Relaxed structures: WMoTe4

Biaxial strain was applied to WMoTe4 in the (001) plane. Positive strain is tensile. Indices refer to the conventional cell of the ordered crystal (P21/m). The atoms and the rest of the lattice relaxed, so that the only stress is the imposed one.

WMoTe4 (P21/m), -2.4% biaxial strain in the (001) plane, relaxed in rVV10:
{"group": "P2_1/m", "cell": {"a": 6.236, "b": 3.475, "c": 14.58, "beta": 90.49}, "sites": [["Mo", "2e", 0.1797, 0.25, 0.0074], ["Te", "2e", 0.0703, 0.25, 0.3957], ["Te", "2e", 0.081, 0.75, 0.1458], ["Te", "2e", 0.4244, 0.25, 0.6475], ["Te", "2e", 0.4251, 0.75, 0.8956], ["W", "2e", 0.3227, 0.75, 0.5076]]}

WMoTe4 (P21/m), -1.2% biaxial strain in the (001) plane, relaxed in rVV10:
{"group": "P2_1/m", "cell": {"a": 6.315, "b": 3.518, "c": 14.433, "beta": 91.01}, "sites": [["Mo", "2e", 0.1788, 0.75, 0.9926], ["Te", "2e", 0.0728, 0.25, 0.8538], ["Te", "2e", 0.0774, 0.75, 0.6037], ["Te", "2e", 0.4156, 0.75, 0.352], ["Te", "2e", 0.4313, 0.25, 0.1037], ["W", "2e", 0.3228, 0.25, 0.4922]]}

WMoTe4 (P21/m), +1.2% biaxial strain in the (001) plane, relaxed in rVV10:
{"group": "P2_1/m", "cell": {"a": 6.465, "b": 3.604, "c": 13.97, "beta": 91.57}, "sites": [["Mo", "2e", 0.1791, 0.25, 0.0076], ["Te", "2e", 0.0689, 0.25, 0.3966], ["Te", "2e", 0.087, 0.75, 0.1487], ["Te", "2e", 0.4194, 0.75, 0.897], ["Te", "2e", 0.4275, 0.25, 0.6504], ["W", "2e", 0.3245, 0.75, 0.5076]]}

WMoTe4 (P21/m), +2.4% biaxial strain in the (001) plane, relaxed in rVV10:
{"group": "P2_1/m", "cell": {"a": 6.542, "b": 3.646, "c": 13.779, "beta": 91.87}, "sites": [["Mo", "2e", 0.1794, 0.25, 0.0076], ["Te", "2e", 0.0686, 0.25, 0.3968], ["Te", "2e", 0.0888, 0.75, 0.1495], ["Te", "2e", 0.4179, 0.75, 0.8973], ["Te", "2e", 0.4278, 0.25, 0.6512], ["W", "2e", 0.3249, 0.75, 0.5074]]}

WMoTe4 (P21/m), +2.4% biaxial strain in the (001) plane, other dimensions held, relaxed in rVV10:
{"group": "P2_1/m", "cell": {"a": 6.542, "b": 3.646, "c": 14.206, "beta": 91.8}, "sites": [["Mo", "2e", 0.179, 0.25, 0.0074], ["Te", "2e", 0.0691, 0.25, 0.3989], ["Te", "2e", 0.0888, 0.75, 0.1455], ["Te", "2e", 0.418, 0.75, 0.8992], ["Te", "2e", 0.428, 0.25, 0.6471], ["W", "2e", 0.3249, 0.75, 0.5074]]}
